Relaxed structures: BiSbAs2

In BiSbAs2, every Sb atom was replaced by V, Ga or In. Each began in the structure of BiSbAs2, and the atoms and the lattice relaxed within its symmetry.

BiSbAs2 (R3m), relaxed in rev-vdW-DF2 (VASP) (doubtful):
{"group": "R3m", "cell": {"a": 4.056, "c": 23.791}, "sites": [["As", "3a", 0, 0, 0.2162], ["As", "3a", 0, 0, 0.3974], ["Bi", "3a", 0, 0, 0.9986], ["Sb", "3a", 0, 0, 0.822]]}

BiSbAs2 (R3m), relaxed in r2SCAN+rVV10 (VASP):
{"group": "R3m", "cell": {"a": 4.024, "c": 24.159}, "sites": [["As", "3a", 0, 0, 0.2144], ["As", "3a", 0, 0, 0.3971], ["Bi", "3a", 0, 0, 0.0005], ["Sb", "3a", 0, 0, 0.8223]]}

BiGaAs2 (R3m), unstable to distortion according to a learned potential, relaxed in rev-vdW-DF2 (VASP):
{"group": "R3m", "cell": {"a": 3.992, "c": 22.538}, "sites": [["As", "3a", 0, 0, 0.5997], ["As", "3a", 0, 0, 0.7945], ["Bi", "3a", 0, 0, 0.0045], ["Ga", "3a", 0, 0, 0.1671]]}

BiGaAs2 (R3m), unstable to distortion according to a learned potential, relaxed in r2SCAN+rVV10 (VASP):
{"group": "R3m", "cell": {"a": 3.974, "c": 23.719}, "sites": [["As", "3a", 0, 0, 0.2017], ["As", "3a", 0, 0, 0.3966], ["Bi", "3a", 0, 0, 0.9978], ["Ga", "3a", 0, 0, 0.8381]]}

BiInAs2 (R3m), relaxed in r2SCAN+rVV10 (VASP):
{"group": "R3m", "cell": {"a": 4.005, "c": 21.404}, "sites": [["As", "3a", 0, 0, 0.5939], ["As", "3a", 0, 0, 0.775], ["Bi", "3a", 0, 0, 0.0138], ["In", "3a", 0, 0, 0.1831]]}

BiGaAs2 (R3m), held on the lattice of BiSbAs2, relaxed in rev-vdW-DF2 (VASP):
{"group": "R3m", "cell": {"a": 4.056, "c": 23.789}, "sites": [["As", "3a", 0, 0, 0.6033], ["As", "3a", 0, 0, 0.7974], ["Bi", "3a", 0, 0, 0.0023], ["Ga", "3a", 0, 0, 0.1628]]}

BiGaAs2 (R3m), held on the lattice of BiSbAs2, relaxed in r2SCAN+rVV10 (VASP):
{"group": "R3m", "cell": {"a": 4.024, "c": 24.157}, "sites": [["As", "3a", 0, 0, 0.2008], ["As", "3a", 0, 0, 0.3949], ["Bi", "3a", 0, 0, 0.9983], ["Ga", "3a", 0, 0, 0.8401]]}
